Cu3RuSi4 (R3)

Cu3RuSi4 was modelled from Mn3FeSi4 (R3; itself made from MnSi by substitution) by replacing Mn by Cu, then replacing Fe by Ru.

How was it computed?
PBE: plane-wave DFT (Quantum ESPRESSO), gave the structure
PET-OMat-S: machine-learned potential, relaxed for itself
BLYP: plane-wave DFT (VASP), relaxed for itself

Computing times, on virtual CPUs of a shared server
Method | k-points | One run
PBE (Quantum ESPRESSO) | 8×8×8 | 88 s on 8 CPUs
BLYP (VASP) | 8×8×8 | not given
r2SCAN (GPAW) | 8×8×8 | not given
PET-OMat-S | n/a | under 1 s on 1 CPU
One run is the wall time to compute the 8-atom cell from scratch, at fixed geometry with those k-points, plus any analysis of its bands, orbitals and charges, which differs between methods.

The density of states is a broadened average over interpolated bands, and can be 20% or more from the value at the Fermi level itself.

Where are the atoms?
Trigonal, R3 (No. 146, hexagonal axes), with a = 6.843 Å, c = 7.672 Å
Si 9b (0.4136, 0.0574, 0.225), 3a (0, 0, 0.317)
Cu 9b (0.2613, 0.3053, 0.118)
Ru 3a (0, 0, 0.654)

What is known of its stability?
At 0 K, PET-OMat-S finds no imaginary vibration in a supercell of 64 atoms.

What does the calculation predict?
Method | Formation energy (eV/atom) | Volume per atom (Å³) | Bulk modulus (GPa) | Density of states at E_F (states/eV per atom)
PBE | −0.035 | 12.96 | n/a | 0.39
PET-OMat-S | −0.020 | 12.98 | 142 | n/a
BLYP | 0.207 | 13.99 | n/a | 0.42

It has no band gap in PBE.